Relaxed structures: Ta8V

In Ta8V, one Ta atom in 24 (14-fold site) was replaced by Sc or Hf. All runs used one cell of 27 atoms, in which the atoms and the lattice relaxed.

Sc substituting for Ta (14-fold site) in Ta8V (I4/mmm), 1 in 24, relaxed in r2SCAN:
{"group": "Fmm2", "cell": {"a": 9.816, "b": 14.029, "c": 13.896}, "sites": [["Sc", "4a", 0, 0, 0.657], ["Ta", "4a", 0, 0, 0.3399], ["Ta", "8c", 0, 0.1634, 0.4986], ["Ta", "8c", 0, 0.1647, 0.1666], ["Ta", "8c", 0, 0.1668, 0.836], ["Ta", "8d", 0.1648, 0, 0.1621], ["Ta", "8d", 0.1688, 0, 0.8404], ["Ta", "16e", 0.1664, 0.162, 0.001], ["Ta", "16e", 0.1668, 0.1662, 0.3344], ["Ta", "16e", 0.1671, 0.17, 0.6669], ["V", "4a", 0, 0, 0.0008], ["V", "8d", 0.1808, 0, 0.4929]]}

Sc substituting for Ta (14-fold site) in Ta8V (I4/mmm), 1 in 24, relaxed in PBEsol:
{"group": "Fmm2", "cell": {"a": 9.742, "b": 13.861, "c": 13.808}, "sites": [["Sc", "4a", 0, 0, 0.6583], ["Ta", "4a", 0, 0, 0.339], ["Ta", "8c", 0, 0.1625, 0.4997], ["Ta", "8c", 0, 0.1647, 0.1663], ["Ta", "8c", 0, 0.1662, 0.8354], ["Ta", "8d", 0.1657, 0, 0.1625], ["Ta", "8d", 0.1682, 0, 0.8404], ["Ta", "16e", 0.1663, 0.1621, 0.0006], ["Ta", "16e", 0.1666, 0.166, 0.3344], ["Ta", "16e", 0.1683, 0.1694, 0.6666], ["V", "4a", 0, 0, 0.0006], ["V", "8d", 0.1775, 0, 0.4936]]}

Hf substituting for Ta (14-fold site) in Ta8V (I4/mmm), 1 in 24, relaxed in r2SCAN:
{"group": "Fmm2", "cell": {"a": 9.811, "b": 14.0, "c": 13.904}, "sites": [["Hf", "4a", 0, 0, 0.6588], ["Ta", "4a", 0, 0, 0.3386], ["Ta", "8c", 0, 0.162, 0.5001], ["Ta", "8c", 0, 0.1646, 0.1659], ["Ta", "8c", 0, 0.1658, 0.8346], ["Ta", "8d", 0.1666, 0, 0.1616], ["Ta", "8d", 0.1683, 0, 0.8415], ["Ta", "16e", 0.1658, 0.1661, 0.3348], ["Ta", "16e", 0.1659, 0.1618, 0], ["Ta", "16e", 0.1693, 0.1693, 0.6664], ["V", "4a", 0, 0, 0.0015], ["V", "8d", 0.1749, 0, 0.4942]]}

Hf substituting for Ta (14-fold site) in Ta8V (I4/mmm), 1 in 24, relaxed in PBEsol:
{"group": "Fmm2", "cell": {"a": 9.741, "b": 13.834, "c": 13.811}, "sites": [["Hf", "4a", 0, 0, 0.6598], ["Ta", "4a", 0, 0, 0.3381], ["Ta", "8c", 0, 0.1619, 0.5004], ["Ta", "8c", 0, 0.1649, 0.1658], ["Ta", "8c", 0, 0.1656, 0.8346], ["Ta", "8d", 0.1667, 0, 0.1623], ["Ta", "8d", 0.1682, 0, 0.8407], ["Ta", "16e", 0.166, 0.166, 0.3346], ["Ta", "16e", 0.1661, 0.162, 0], ["Ta", "16e", 0.1692, 0.1688, 0.6662], ["V", "4a", 0, 0, 0.0007], ["V", "8d", 0.1732, 0, 0.4952]]}
